Trigonal Ba3Ca3BiSb2H3 from first principles

Ba3Ca3BiSb2H3 was modelled from BaMgBiH (P3m1) by replacing Mg by Ca, then replacing 66.7% of the Bi by Sb in an ordered pattern.

How was it computed?
HSE06: hybrid DFT (our DFT code), gave the structure
r2SCAN: meta-GGA DFT (our DFT code), relaxed for itself
SevenNet-0: machine-learned potential, relaxed for itself

Computing times, on virtual CPUs of a shared AMD EPYC server
Method | k-points | One run
HSE06 (our DFT code) | 4×4×4 | 69 s on 4 CPUs
r2SCAN (our DFT code) | 4×4×4 | 62 s on 1 CPU
B1WC (VASP) | 2×2×2 | not given
SevenNet-0 | n/a | under 1 s on 1 CPU
One run is the wall time to compute the 12-atom cell from scratch, at fixed geometry with those k-points, plus any analysis of its bands, orbitals and charges, which differs between methods. Semilocal runs correct the energies, forces and stresses of B1WC (VASP) for a coarse k-mesh, and a single run's time leaves them out.

Spin-orbit coupling is left out of the properties listed below, though the crystal holds Bi and Sb.

Where are the atoms?
The crystal is trigonal (R32). Its primitive cell in extended XYZ format, in Å:
12
Lattice="5.2105 0 4.9129 -2.6052 4.5124 4.9129 -2.6052 -4.5124 4.9129" pbc="T T T"
H -2.62 -1.512 4.98
H 0.014 3 4.98
H 2.605 -1.488 4.98
Ca -2.605 -1.528 7.437
Ca 0.02 3.02 7.437
Ca 2.585 -1.492 7.437
Ba -0.012 0.007 0.068
Ba 0.012 0.007 4.98
Ba 0 -0.014 9.893
Sb 0 -3.008 7.43
Sb 2.605 1.504 7.444
Bi -2.605 1.504 7.437

What does the calculation predict?
Property | Method and value
Band gap (eV) | HSE06 gives 1.38, r2SCAN gives 1.24
Formation energy (eV/atom) | HSE06 gives −0.917, r2SCAN gives −0.990, SevenNet-0 gives −0.844
Volume per atom (Å³) | HSE06 gives 28.88, r2SCAN gives 28.91, SevenNet-0 gives 29.95
Bulk modulus (GPa) | SevenNet-0 gives 26
Harmonic-mean electron mass (m_e) | r2SCAN gives 0.308

In HSE06 the gap is direct in this ordered cell. PBEsol in our DFT code disagrees on the band gap, giving 0.72 eV. AM05 in the program VASP disagrees on the band gap, giving 0.74 eV.

What is known of its stability?
At 0 K, HSE06 finds no imaginary vibration at the zone centre.